Relaxed structures: Ta2CN

Biaxial strain was applied to Ta2CN in the (0001) plane. Positive strain is tensile. The atoms and the rest of the lattice relaxed, so that the only stress is the imposed one.

Ta2CN (P3m1), relaxed in r2SCAN+D3(BJ)-ATM:
{"group": "P3m1", "cell": {"a": 3.244, "c": 5.88}, "sites": [["C", "1b", "1/3", "2/3", 0.8678], ["N", "1c", "2/3", "1/3", 0.3629], ["Ta", "1b", "1/3", "2/3", 0.5217], ["Ta", "1c", "2/3", "1/3", 0.0176]]}

Ta2CN (P3m1), -1% biaxial strain in the (0001) plane, relaxed in r2SCAN:
{"group": "P3m1", "cell": {"a": 3.219, "c": 5.94}, "sites": [["C", "1b", "1/3", "2/3", 0.8666], ["N", "1c", "2/3", "1/3", 0.361], ["Ta", "1b", "1/3", "2/3", 0.5233], ["Ta", "1c", "2/3", "1/3", 0.019]]}

Ta2CN (P3m1), -1% biaxial strain in the (0001) plane, relaxed in PBE:
{"group": "P3m1", "cell": {"a": 3.232, "c": 5.968}, "sites": [["C", "1b", "1/3", "2/3", 0.8662], ["N", "1c", "2/3", "1/3", 0.3612], ["Ta", "1b", "1/3", "2/3", 0.5231], ["Ta", "1c", "2/3", "1/3", 0.0194]]}

Ta2CN (P3m1), -1% biaxial strain in the (0001) plane, relaxed in r2SCAN+D3(BJ)-ATM:
{"group": "P3m1", "cell": {"a": 3.211, "c": 5.934}, "sites": [["C", "1b", "1/3", "2/3", 0.8665], ["N", "1c", "2/3", "1/3", 0.3609], ["Ta", "1b", "1/3", "2/3", 0.5234], ["Ta", "1c", "2/3", "1/3", 0.0192]]}

Ta2CN (P3m1), -2% biaxial strain in the (0001) plane, relaxed in r2SCAN:
{"group": "P3m1", "cell": {"a": 3.186, "c": 5.992}, "sites": [["C", "1b", "1/3", "2/3", 0.8654], ["N", "1c", "2/3", "1/3", 0.359], ["Ta", "1b", "1/3", "2/3", 0.525], ["Ta", "1c", "2/3", "1/3", 0.0206]]}

Ta2CN (P3m1), -2% biaxial strain in the (0001) plane, relaxed in PBE:
{"group": "P3m1", "cell": {"a": 3.199, "c": 6.021}, "sites": [["C", "1b", "1/3", "2/3", 0.8649], ["N", "1c", "2/3", "1/3", 0.3591], ["Ta", "1b", "1/3", "2/3", 0.5249], ["Ta", "1c", "2/3", "1/3", 0.0211]]}

Ta2CN (P3m1), -2% biaxial strain in the (0001) plane, relaxed in r2SCAN+D3(BJ)-ATM:
{"group": "P3m1", "cell": {"a": 3.179, "c": 5.986}, "sites": [["C", "1b", "1/3", "2/3", 0.8652], ["N", "1c", "2/3", "1/3", 0.3588], ["Ta", "1b", "1/3", "2/3", 0.5252], ["Ta", "1c", "2/3", "1/3", 0.0208]]}

Ta2CN (P3m1), -3% biaxial strain in the (0001) plane, relaxed in r2SCAN:
{"group": "P3m1", "cell": {"a": 3.154, "c": 6.04}, "sites": [["C", "1b", "1/3", "2/3", 0.8642], ["N", "1c", "2/3", "1/3", 0.3571], ["Ta", "1b", "1/3", "2/3", 0.5266], ["Ta", "1c", "2/3", "1/3", 0.0221]]}

Ta2CN (P3m1), -3% biaxial strain in the (0001) plane, relaxed in PBE:
{"group": "P3m1", "cell": {"a": 3.166, "c": 6.069}, "sites": [["C", "1b", "1/3", "2/3", 0.8637], ["N", "1c", "2/3", "1/3", 0.3573], ["Ta", "1b", "1/3", "2/3", 0.5264], ["Ta", "1c", "2/3", "1/3", 0.0226]]}

Ta2CN (P3m1), -3% biaxial strain in the (0001) plane, relaxed in r2SCAN+D3(BJ)-ATM:
{"group": "P3m1", "cell": {"a": 3.146, "c": 6.034}, "sites": [["C", "1b", "1/3", "2/3", 0.8641], ["N", "1c", "2/3", "1/3", 0.3569], ["Ta", "1b", "1/3", "2/3", 0.5267], ["Ta", "1c", "2/3", "1/3", 0.0223]]}

Ta2CN (P3m1), -3% biaxial strain in the (0001) plane, other dimensions held, relaxed in r2SCAN:
{"group": "P3m1", "cell": {"a": 3.154, "c": 5.886}, "sites": [["C", "1b", "1/3", "2/3", 0.8654], ["N", "1c", "2/3", "1/3", 0.3594], ["Ta", "1b", "1/3", "2/3", 0.5248], ["Ta", "1c", "2/3", "1/3", 0.0204]]}

Ta2CN (P3m1), -3% biaxial strain in the (0001) plane, other dimensions held, relaxed in PBE:
{"group": "P3m1", "cell": {"a": 3.166, "c": 5.911}, "sites": [["C", "1b", "1/3", "2/3", 0.8649], ["N", "1c", "2/3", "1/3", 0.3596], ["Ta", "1b", "1/3", "2/3", 0.5246], ["Ta", "1c", "2/3", "1/3", 0.0209]]}

Ta2CN (P3m1), -3% biaxial strain in the (0001) plane, other dimensions held, relaxed in r2SCAN+D3(BJ)-ATM:
{"group": "P3m1", "cell": {"a": 3.146, "c": 5.88}, "sites": [["C", "1b", "1/3", "2/3", 0.8652], ["N", "1c", "2/3", "1/3", 0.3592], ["Ta", "1b", "1/3", "2/3", 0.525], ["Ta", "1c", "2/3", "1/3", 0.0206]]}
